Relaxed structures: Rb2UO4

In Rb2UO4, every Rb atom was replaced by K or Cs. Each began in the structure of Rb2UO4, and the atoms and the lattice relaxed within its symmetry.

Rb2UO4 (I4/mmm), relaxed in r2SCAN:
{"group": "I4/mmm", "cell": {"a": 4.363, "c": 13.939}, "sites": [["O", "4c", 0, 0.5, 0], ["O", "4e", 0, 0, 0.1384], ["Rb", "4e", 0, 0, 0.3468], ["U", "2a", 0, 0, 0]]}

Rb2UO4 (I4/mmm), relaxed in LDA+SOC:
{"group": "I4/mmm", "cell": {"a": 4.278, "c": 13.616}, "sites": [["O", "4c", 0, 0.5, 0], ["O", "4e", 0, 0, 0.1416], ["Rb", "4e", 0, 0, 0.3456], ["U", "2a", 0, 0, 0]]}

Rb2UO4 (I4/mmm), relaxed in r2SCAN+D3(BJ):
{"group": "I4/mmm", "cell": {"a": 4.349, "c": 13.838}, "sites": [["O", "4c", 0, 0.5, 0], ["O", "4e", 0, 0, 0.1394], ["Rb", "4e", 0, 0, 0.3462], ["U", "2a", 0, 0, 0]]}

K2UO4 (I4/mmm), relaxed in r2SCAN+D3(BJ):
{"group": "I4/mmm", "cell": {"a": 4.326, "c": 13.116}, "sites": [["K", "4e", 0, 0, 0.3489], ["O", "4c", 0, 0.5, 0], ["O", "4e", 0, 0, 0.1469], ["U", "2a", 0, 0, 0]]}

Cs2UO4 (I4/mmm), relaxed in LDA+SOC:
{"group": "I4/mmm", "cell": {"a": 4.311, "c": 14.519}, "sites": [["Cs", "4e", 0, 0, 0.3421], ["O", "4c", 0, 0.5, 0], ["O", "4e", 0, 0, 0.1325], ["U", "2a", 0, 0, 0]]}
